Relaxed structures: AgSn2Bi

In AgSn2Bi, every Ag atom was replaced by Ni, Cu or Au. Each began in the structure of AgSn2Bi, and the atoms and the lattice relaxed within its symmetry.

CuSn2Bi (P21/m), held on the lattice of AgSn2Bi, relaxed in PBEsol (GPAW):
{"group": "P2_1/m", "cell": {"a": 4.191, "b": 8.622, "c": 5.851, "beta": 109.09}, "sites": [["Bi", "2e", 0.0802, 0.25, 0.1437], ["Cu", "2e", 0.2513, 0.75, 0.4832], ["Sn", "4f", 0.3434, 0.0507, 0.7099]]}
